Relaxed structures: ZnO

Films of ZnO with (100) faces were cut to different thicknesses. Each has the bulk's composition, and bare surfaces. The in-plane lattice was held at the bulk's, and all atoms relaxed.

The (100) surface of ZnO (P42/mnm), 5.5 Å film, relaxed in r2SCAN (our DFT code):
8
Lattice="5.5135 0 0 0 3.2486 0 0 0 16.5095" pbc="T T F"
O 1.797 0 6.747
Zn 3.634 0 6.943
Zn 0.943 1.624 7.122
O 4.542 1.624 7.175
O 0.972 1.624 9.334
Zn 4.571 1.624 9.387
Zn 1.879 0 9.566
O 3.716 0 9.763

The (100) surface of ZnO (P42/mnm), 5.5 Å film, relaxed in PBEsol (our DFT code):
8
Lattice="5.5158 0 0 0 3.2398 0 0 0 16.5095" pbc="T T F"
O 1.791 0 6.711
Zn 3.621 0 6.953
Zn 0.941 1.62 7.122
O 4.54 1.62 7.185
O 0.976 1.62 9.324
Zn 4.575 1.62 9.387
Zn 1.895 0 9.556
O 3.725 0 9.798

The (100) surface of ZnO (P42/mnm), 5.5 Å film, relaxed in r2SCAN+D3(BJ) (our DFT code):
8
Lattice="5.4867 0 0 0 3.247 0 0 0 16.5095" pbc="T T F"
O 1.777 0 6.708
Zn 3.61 0 6.927
Zn 0.94 1.623 7.123
O 4.509 1.623 7.192
O 0.978 1.623 9.318
Zn 4.547 1.623 9.387
Zn 1.877 0 9.583
O 3.71 0 9.802

The (100) surface of ZnO (P42/mnm), 5.5 Å film, relaxed in PBEsol+D3(BJ) (SIESTA):
8
Lattice="5.449 0 0 0 3.2529 0 0 0 16.5095" pbc="T T F"
O 1.702 0 6.552
Zn 3.514 0 6.949
Zn 0.919 1.626 7.124
O 4.422 1.626 7.272
O 1.027 1.626 9.237
Zn 4.53 1.626 9.385
Zn 1.935 0 9.56
O 3.747 0 9.957

The (100) surface of ZnO (P42/mnm), 8.3 Å film, relaxed in r2SCAN (our DFT code):
12
Lattice="5.5135 0 0 0 3.2486 0 0 0 19.2676" pbc="T T F"
O 1.779 0 6.621
Zn 3.601 0 6.905
Zn 0.99 1.624 7.176
O 4.524 1.624 7.267
O 1.042 1.624 9.293
Zn 4.605 1.624 9.346
Zn 1.849 0 9.921
O 3.799 0 9.975
O 1.767 0 12.001
Zn 3.746 0 12.092
Zn 0.844 1.624 12.362
O 4.535 1.624 12.646

The (100) surface of ZnO (P42/mnm), 8.3 Å film, relaxed in PBEsol (our DFT code):
12
Lattice="5.5158 0 0 0 3.2398 0 0 0 19.2676" pbc="T T F"
O 1.776 0 6.598
Zn 3.591 0 6.922
Zn 0.991 1.62 7.169
O 4.528 1.62 7.27
O 1.048 1.62 9.281
Zn 4.614 1.62 9.348
Zn 1.856 0 9.919
O 3.806 0 9.987
O 1.77 0 11.997
Zn 3.749 0 12.099
Zn 0.833 1.62 12.345
O 4.534 1.62 12.67

The (100) surface of ZnO (P42/mnm), 8.3 Å film, relaxed in r2SCAN+D3(BJ) (our DFT code):
12
Lattice="5.4867 0 0 0 3.247 0 0 0 19.2676" pbc="T T F"
O 1.763 0 6.609
Zn 3.581 0 6.909
Zn 0.986 1.623 7.176
O 4.496 1.623 7.276
O 1.048 1.623 9.284
Zn 4.586 1.623 9.347
Zn 1.842 0 9.92
O 3.791 0 9.983
O 1.753 0 11.992
Zn 3.73 0 12.091
Zn 0.838 1.623 12.359
O 4.506 1.623 12.658

The (100) surface of ZnO (P42/mnm), 8.3 Å film, relaxed in PBEsol+D3(BJ) (SIESTA):
12
Lattice="5.449 0 0 0 3.2529 0 0 0 19.2676" pbc="T T F"
O 1.714 0 6.498
Zn 3.508 0 6.965
Zn 0.975 1.626 7.151
O 4.439 1.626 7.333
O 1.111 1.626 9.224
Zn 4.602 1.626 9.368
Zn 1.877 0 9.9
O 3.835 0 10.044
O 1.714 0 11.934
Zn 3.699 0 12.117
Zn 0.783 1.626 12.302
O 4.438 1.626 12.77

The (100) surface of ZnO (P42/mnm), 11.0 Å film, relaxed in r2SCAN (our DFT code):
16
Lattice="5.5135 0 0 0 3.2486 0 0 0 22.0257" pbc="T T F"
O 1.735 0 6.604
Zn 3.554 0 6.9
Zn 0.957 1.624 7.183
O 4.479 1.624 7.278
O 1.014 1.624 9.282
Zn 4.575 1.624 9.341
Zn 1.771 0 9.985
O 3.767 0 10.006
O 1.747 0 12.02
Zn 3.742 0 12.04
Zn 0.939 1.624 12.685
O 4.499 1.624 12.743
O 1.035 1.624 14.747
Zn 4.556 1.624 14.843
Zn 1.959 0 15.125
O 3.779 0 15.422

The (100) surface of ZnO (P42/mnm), 11.0 Å film, relaxed in PBEsol (our DFT code):
16
Lattice="5.5158 0 0 0 3.2398 0 0 0 22.0257" pbc="T T F"
O 1.73 0 6.583
Zn 3.542 0 6.916
Zn 0.956 1.62 7.177
O 4.48 1.62 7.279
O 1.014 1.62 9.272
Zn 4.578 1.62 9.342
Zn 1.773 0 9.981
O 3.767 0 10.012
O 1.749 0 12.013
Zn 3.743 0 12.045
Zn 0.938 1.62 12.684
O 4.501 1.62 12.753
O 1.036 1.62 14.746
Zn 4.56 1.62 14.849
Zn 1.974 0 15.11
O 3.786 0 15.443

The (100) surface of ZnO (P42/mnm), 11.0 Å film, relaxed in r2SCAN+D3(BJ) (our DFT code):
16
Lattice="5.4867 0 0 0 3.247 0 0 0 22.0257" pbc="T T F"
O 1.71 0 6.596
Zn 3.524 0 6.914
Zn 0.944 1.623 7.184
O 4.443 1.623 7.294
O 1.019 1.623 9.278
Zn 4.556 1.623 9.35
Zn 1.763 0 9.985
O 3.756 0 10.014
O 1.731 0 12.011
Zn 3.723 0 12.04
Zn 0.931 1.623 12.676
O 4.468 1.623 12.748
O 1.044 1.623 14.731
Zn 4.543 1.623 14.842
Zn 1.962 0 15.112
O 3.777 0 15.43

The (100) surface of ZnO (P42/mnm), 11.0 Å film, relaxed in PBEsol+D3(BJ) (SIESTA):
16
Lattice="5.449 0 0 0 3.2529 0 0 0 22.0257" pbc="T T F"
O 1.631 0 6.499
Zn 3.417 0 6.997
Zn 0.894 1.626 7.154
O 4.355 1.626 7.363
O 1.056 1.626 9.225
Zn 4.552 1.626 9.39
Zn 1.771 0 9.958
O 3.765 0 10.062
O 1.684 0 11.964
Zn 3.678 0 12.068
Zn 0.897 1.626 12.636
O 4.393 1.626 12.8
O 1.094 1.626 14.662
Zn 4.555 1.626 14.871
Zn 2.032 0 15.029
O 3.818 0 15.526
